Computed properties of Ge3S4Se2 (C2/m)

Ge3S4Se2 was derived from Sn3S4Se2 (C2/m; itself made from SnS2 by substitution) by replacing Sn by Ge.

We optimised the atoms and lattice with plane-wave r2SCAN+D3(BJ) in our DFT code, keeping the symmetry. We then ran the hybrid HSE06+D3(BJ) (VASP) and SG4 (VASP) on the result. For comparison we relaxed it with rVV10 (our DFT code).

Computing times, on virtual CPUs of a shared AMD EPYC server
Method | k-points | One run
r2SCAN+D3(BJ) (our DFT code) | 8×8×4 | 1.9 min on 1 CPU
rVV10 (our DFT code) | 8×8×4 | 72 s on 1 CPU
SG4 (VASP) | 8×8×4 | not given
r2SCAN+rVV10 (VASP) | 8×8×4 | not given
HSE06+D3(BJ) (VASP) | 5×5×2 | not given
One run is the wall time to compute the 9-atom cell from scratch, at fixed geometry with those k-points, plus any analysis of its bands, orbitals and charges, which differs between methods.

The formation energy's elemental references include the S8 molecule. SG4 is a GGA for solids, built on the semiclassical atom's expansion to fourth order. SG4 typically makes a semiconductor's gap 1.2 eV too narrow. The density of states is a broadened average over interpolated bands, and can be 20% or more from the value at the Fermi level itself.

The crystal is monoclinic (C2/m). Its primitive cell in fractional coordinates:
a, b, c = 3.476, 6.971, 8.449 Å; α, β, γ = 107.77°, 90°, 104.44°
S 0.5386 0.0773 0.3009
S 0.4614 0.9227 0.6991
S 0.1999 0.3998 0.6289
S 0.8001 0.6002 0.3711
Se 0.1383 0.2766 0.0236
Se 0.8617 0.7234 0.9764
Ge 0.1685 0.337 0.3363
Ge 0.8315 0.663 0.6637
Ge 0.5 0 0

At 0 K, r2SCAN+D3(BJ) finds no imaginary vibration at the zone centre.

Property | Method and value
Band gap (eV) | r2SCAN+D3(BJ) gives 0.28, HSE06+D3(BJ) gives 0.70, rVV10 gives 0.00, SG4 gives 0.00
Formation energy (eV/atom) | r2SCAN+D3(BJ) gives −0.287, rVV10 gives −0.212
Volume per atom (Å³) | r2SCAN+D3(BJ) gives 20.90, rVV10 gives 21.64
Bulk modulus (GPa) | rVV10 gives 39
Density of states at E_F (states/eV per atom) | rVV10 gives 0.13, SG4 gives 0.08
Shear modulus (GPa) | rVV10 gives 19
Highest phonon at Γ (cm⁻¹) | r2SCAN+D3(BJ) gives 375, rVV10 gives 335